Relaxed structures: In2GaAl2Sb5

In In2GaAl2Sb5, one Al atom in 6 (site 1 of 2) was replaced by Ge or Pb. All runs used one cell of 30 atoms, in which the atoms and the lattice relaxed.

In2GaAl2Sb5 (Cm), relaxed in PBE (VASP):
{"group": "Cm", "cell": {"a": 7.823, "b": 4.521, "c": 18.658, "beta": 98.03}, "sites": [["Al", "2a", 0.0988, 0.5, 0.7961], ["Al", "2a", 0.2012, 0, 0.6038], ["Ga", "2a", 0.4, 0, 0.199], ["In", "2a", 0.3009, 0.5, 0.4029], ["In", "2a", 0.4999, 0.5, 0.9995], ["Sb", "2a", 0.0516, 0, 0.1542], ["Sb", "2a", 0.147, 0.5, 0.9416], ["Sb", "2a", 0.2501, 0, 0.7501], ["Sb", "2a", 0.3525, 0.5, 0.558], ["Sb", "2a", 0.448, 0, 0.3448]]}

Ge substituting for Al (site 1 of 2) in In2GaAl2Sb5 (Cm), 1 in 6, relaxed in PBE (VASP):
30
Lattice="6.8159 -3.9352 0.0005 6.8155 3.9344 0.0002 -2.271 1.3111 18.3937" pbc="T T T"
In 6.818 -3.93 0.015
In 4.54 -0.004 0.015
In 9.095 -0.005 0.016
Sb 6.817 -1.304 1.066
Sb 4.554 2.617 1.066
Sb 9.081 2.618 1.066
Al 2.279 -1.307 3.749
Al 6.815 -1.321 3.749
Al 4.536 2.627 3.751
Sb 4.543 -2.622 4.566
Sb 2.27 1.312 4.566
Sb 6.815 1.312 4.585
Al 4.545 -2.624 7.254
Al 2.272 1.311 7.253
Ge 6.819 1.309 7.325
Sb 4.5 -0.025 8.134
Sb 9.137 -0.029 8.139
Sb -0.001 0.051 8.133
In 4.546 0.003 11.014
In 9.087 0 11.02
In 6.814 3.931 11.014
Sb 2.272 -1.311 12.045
Sb 6.815 -1.313 12.045
Sb 4.545 2.622 12.051
Ga 2.271 -1.311 14.747
Ga 6.814 -1.312 14.748
Ga 4.544 2.623 14.755
Sb 4.542 -2.621 15.547
Sb 2.269 1.312 15.547
Sb 6.818 1.31 15.549

Pb substituting for Al (site 1 of 2) in In2GaAl2Sb5 (Cm), 1 in 6, relaxed in PBE (VASP):
30
Lattice="6.8558 -3.9582 0.0004 6.8558 3.9583 0.0002 -2.2844 1.3189 18.5036" pbc="T T T"
In 9.137 0.002 0.018
Sb 2.293 -1.311 1.035
Sb 6.853 -1.33 1.035
Sb 4.569 2.639 1.036
Al 2.306 -1.304 3.72
Al 6.852 -1.345 3.721
Al 4.55 2.651 3.722
Sb 6.856 1.319 4.419
Sb 2.283 1.322 4.582
Sb 11.423 1.32 4.582
Al 4.571 -2.639 7.289
Al 2.286 1.319 7.289
Pb 6.859 1.317 7.394
Sb 4.362 -0.121 8.256
Sb 9.355 -0.124 8.263
Sb 0 0.242 8.256
In 0.001 0.032 11.13
In 4.543 -0.017 11.13
In 9.17 -0.016 11.137
Sb 6.855 -1.295 12.149
Sb 4.594 2.625 12.145
Sb 9.119 2.627 12.149
Ga 4.58 2.633 14.849
Ga 6.855 -1.309 14.855
Ga 9.132 2.635 14.855
Sb 2.287 1.321 15.632
Sb 11.425 1.317 15.632
Sb 6.854 1.32 15.662
In 2.293 1.321 18.497
In 4.573 5.271 18.497
